Relaxed structures: VRh3

In VRh3, every V atom was replaced by Cr, Zr or Ta. Each began in the structure of VRh3, and the atoms and the lattice relaxed within its symmetry.

ZrRh3 (Pm-3m), held on the lattice of VRh3, relaxed in PBEsol:
{"group": "Pm-3m", "cell": {"a": 3.755}, "sites": [["Rh", "3c", 0, 0.5, 0.5], ["Zr", "1a", 0, 0, 0]]}
